Relaxed structures: PdPtGe

Biaxial strain was applied to PdPtGe in the (010) plane. Positive strain is tensile. Indices refer to the conventional cell of the ordered crystal (Pm). On the hexagonal axes of the simpler crystal in which Pd and Pt aren't told apart, (010) is of the type {0001}. The atoms and the rest of the lattice relaxed, so that the only stress is the imposed one.

PdPtGe (Pm), relaxed in PBE (VASP):
{"group": "Pm", "cell": {"a": 6.742, "b": 3.536, "c": 6.781, "beta": 119.7}, "sites": [["Ge", "1a", 0.9998, 0, 0.9965], ["Ge", "1b", 0.3351, 0.5, 0.6628], ["Ge", "1b", 0.6691, 0.5, 0.3371], ["Pd", "1a", 0.3935, 0, 0.0067], ["Pd", "1b", 0.2713, 0.5, 0.2691], ["Pd", "1b", 0.7276, 0.5, 0.0017], ["Pt", "1a", 0.605, 0, 0.6178], ["Pt", "1a", 0.995, 0, 0.3808], ["Pt", "1b", 0.0036, 0.5, 0.7274]]}

PdPtGe (Pm), -1.6% biaxial strain in the (010) plane, relaxed in PBE (VASP):
{"group": "Pm", "cell": {"a": 6.634, "b": 3.636, "c": 6.671, "beta": 119.69}, "sites": [["Ge", "1a", 0, 0, 0.9963], ["Ge", "1b", 0.3352, 0.5, 0.6628], ["Ge", "1b", 0.6691, 0.5, 0.3368], ["Pd", "1a", 0.3987, 0, 0.008], ["Pd", "1b", 0.2666, 0.5, 0.264], ["Pd", "1b", 0.7329, 0.5, 0.0015], ["Pt", "1a", 0.5997, 0, 0.6149], ["Pt", "1a", 0.9942, 0, 0.3838], ["Pt", "1b", 0.0035, 0.5, 0.7318]]}

PdPtGe (Pm), -0.8% biaxial strain in the (010) plane, relaxed in PBE (VASP):
{"group": "Pm", "cell": {"a": 6.688, "b": 3.588, "c": 6.726, "beta": 119.69}, "sites": [["Ge", "1a", 0.9999, 0, 0.9963], ["Ge", "1b", 0.3352, 0.5, 0.6628], ["Ge", "1b", 0.6691, 0.5, 0.3371], ["Pd", "1a", 0.3963, 0, 0.0075], ["Pd", "1b", 0.2688, 0.5, 0.2663], ["Pd", "1b", 0.7305, 0.5, 0.0017], ["Pt", "1a", 0.6021, 0, 0.6163], ["Pt", "1a", 0.9945, 0, 0.3823], ["Pt", "1b", 0.0036, 0.5, 0.7297]]}

PdPtGe (Pm), +0.8% biaxial strain in the (010) plane, relaxed in PBE (VASP):
{"group": "Pm", "cell": {"a": 6.796, "b": 3.486, "c": 6.834, "beta": 119.69}, "sites": [["Ge", "1a", 0.335, 0, 0.663], ["Ge", "1a", 0.6692, 0, 0.3371], ["Ge", "1b", 0.9998, 0.5, 0.9968], ["Pd", "1a", 0.2741, 0, 0.272], ["Pd", "1a", 0.7248, 0, 0.0017], ["Pd", "1b", 0.3907, 0.5, 0.0058], ["Pt", "1a", 0.0034, 0, 0.725], ["Pt", "1b", 0.6077, 0.5, 0.6193], ["Pt", "1b", 0.9954, 0.5, 0.3793]]}

PdPtGe (Pm), +1.6% biaxial strain in the (010) plane, relaxed in PBE (VASP):
{"group": "Pm", "cell": {"a": 6.85, "b": 3.436, "c": 6.888, "beta": 119.69}, "sites": [["Ge", "1a", 0.9997, 0, 0.9969], ["Ge", "1b", 0.3348, 0.5, 0.6631], ["Ge", "1b", 0.6692, 0.5, 0.3372], ["Pd", "1a", 0.3881, 0, 0.0052], ["Pd", "1b", 0.2768, 0.5, 0.2749], ["Pd", "1b", 0.7221, 0.5, 0.0017], ["Pt", "1a", 0.6102, 0, 0.6208], ["Pt", "1a", 0.9959, 0, 0.3777], ["Pt", "1b", 0.0032, 0.5, 0.7224]]}

PdPtGe (Pm), +1.6% biaxial strain in the (010) plane, other dimensions held, relaxed in PBE (VASP):
{"group": "Pm", "cell": {"a": 6.85, "b": 3.536, "c": 6.888, "beta": 119.69}, "sites": [["Ge", "1a", 0.3354, 0, 0.6626], ["Ge", "1a", 0.6701, 0, 0.3378], ["Ge", "1b", 0.9997, 0.5, 0.9957], ["Pd", "1a", 0.2751, 0, 0.2728], ["Pd", "1a", 0.7247, 0, 0.002], ["Pd", "1b", 0.3898, 0.5, 0.0065], ["Pt", "1a", 0.0038, 0, 0.7236], ["Pt", "1b", 0.6077, 0.5, 0.6223], ["Pt", "1b", 0.9938, 0.5, 0.3768]]}
